Relaxed structures: In2GaP3

Biaxial strain was applied to In2GaP3 in the (001) plane. Positive strain is tensile. Indices refer to the conventional cell of the ordered crystal (Cm). On the cubic axes of the simpler crystal in which In and Ga aren't told apart, (001) is of the type {111}. The atoms and the rest of the lattice relaxed, so that the only stress is the imposed one.

In2GaP3 (Cm), -0.5% biaxial strain in the (001) plane, relaxed in LDA (VASP):
{"group": "Cm", "cell": {"a": 6.925, "b": 11.999, "c": 6.985, "beta": 109.26}, "sites": [["Ga", "4b", 0.0005, 0.3339, 0], ["In", "2a", 0.0003, 0, 0.9999], ["In", "2a", 0.0011, 0.5, 0.5019], ["In", "4b", 0.4999, 0.3297, 0.5023], ["P", "2a", 0.1117, 0.5, 0.8839], ["P", "2a", 0.1232, 0, 0.3781], ["P", "4b", 0.1193, 0.3346, 0.3555], ["P", "4b", 0.1371, 0.1763, 0.8852]]}

In2GaP3 (Cm), -1% biaxial strain in the (001) plane, relaxed in LDA (VASP):
{"group": "Cm", "cell": {"a": 6.89, "b": 11.939, "c": 7.0, "beta": 109.13}, "sites": [["Ga", "4b", 0.4994, 0.1661, 0.9997], ["In", "2a", 0.4984, 0, 0.4973], ["In", "2a", 0.4994, 0.5, 0.9993], ["In", "4b", 0.4999, 0.3296, 0.4969], ["P", "2a", 0.377, 0.5, 0.6225], ["P", "2a", 0.3885, 0, 0.1167], ["P", "4b", 0.3631, 0.3237, 0.1153], ["P", "4b", 0.381, 0.1654, 0.6453]]}

In2GaP3 (Cm), -1.5% biaxial strain in the (001) plane, relaxed in LDA (VASP):
{"group": "Cm", "cell": {"a": 6.856, "b": 11.879, "c": 7.014, "beta": 108.99}, "sites": [["Ga", "4b", 0.0007, 0.3339, 0.0007], ["In", "2a", 0.0009, 0, 0.0016], ["In", "2a", 0.0021, 0.5, 0.5035], ["In", "4b", 0.0003, 0.1705, 0.504], ["P", "2a", 0.1113, 0.5, 0.8827], ["P", "2a", 0.1228, 0, 0.377], ["P", "4b", 0.1188, 0.3346, 0.3538], ["P", "4b", 0.1367, 0.1763, 0.8841]]}

In2GaP3 (Cm), -1.5% biaxial strain in the (001) plane, other dimensions held, relaxed in LDA (VASP):
{"group": "Cm", "cell": {"a": 6.856, "b": 11.879, "c": 6.96, "beta": 109.13}, "sites": [["Ga", "4b", 0.0005, 0.334, 0.0002], ["In", "2a", 0.0006, 0, 0.0004], ["In", "2a", 0.0018, 0.5, 0.503], ["In", "4b", 0.0001, 0.1704, 0.5034], ["P", "2a", 0.1115, 0.5, 0.8835], ["P", "2a", 0.1229, 0, 0.3775], ["P", "4b", 0.1189, 0.3346, 0.3545], ["P", "4b", 0.1371, 0.1764, 0.8848]]}
